Crystal record: Au2InBi3 (P4/mmm)

Au2InBi3 was modelled from Tl2InBi3 (P4/mmm; itself made from TlBi by substitution) by replacing Tl by Au.

Method
VASP relaxed the cell in r2SCAN, with PBE PAW potentials (In_d, Au, Bi_d), a 450 eV cutoff, Gaussian smearing of 0.1 eV. A copy was also relaxed with PBEsol (VASP) and the machine-learned potential PET-OMAD-S.

Computing times, on virtual CPUs of a shared Intel Xeon server
Method | k-points | One run
r2SCAN (VASP) | 9×9×3 | not given
r2SCAN (GPAW) | 9×9×3 | 1.7 min on 6 CPUs
PBEsol (VASP) | 9×9×3 | not given
r2SCAN+D4 (VASP) | 9×9×3 | not given
PET-OMAD-S | n/a | under 1 s on 1 CPU
One run is the wall time to compute the 6-atom cell from scratch, at fixed geometry with those k-points, plus any analysis of its bands, orbitals and charges, which differs between methods.

A machine-learned potential finds that this structure, once disturbed, distorts and gains at least 67 meV per atom. The density of states is a broadened average over interpolated bands, and can be 20% or more from the value at the Fermi level itself. The k-mesh alone can make changes of about 3% in the density of states, so its trend here is hardly resolved.

Structure
The crystal is tetragonal (P4/mmm). Its primitive cell in POSCAR format:
Au2InBi3
1.0
3.4881 0 0
0 3.4881 0
0 0 12.7354
In Au Bi
1 2 3
Direct
0 0 0
0 0 0.3442
0 0 0.6558
0.5 0.5 0.197
0.5 0.5 0.5
0.5 0.5 0.803

Properties
Property | Method and value
Formation energy (eV/atom) | r2SCAN gives 0.141, PBEsol gives 0.051, PET-OMAD-S gives 0.036
Volume per atom (Å³) | r2SCAN gives 25.82, PBEsol gives 24.92, PET-OMAD-S gives 24.71
Bulk modulus (GPa) | PET-OMAD-S gives 66
Density of states at E_F (states/eV per atom) | r2SCAN gives 0.43, PBEsol gives 0.46

It has no band gap in r2SCAN. With 12×12×4 k-points in place of 9×9×3, r2SCAN gives a density of states at E_F of 0.47 states/eV per atom.

Stability
At 0 K, PET-OMAD-S finds a vibration that is very soft or unstable. In r2SCAN it is unstable against its elements.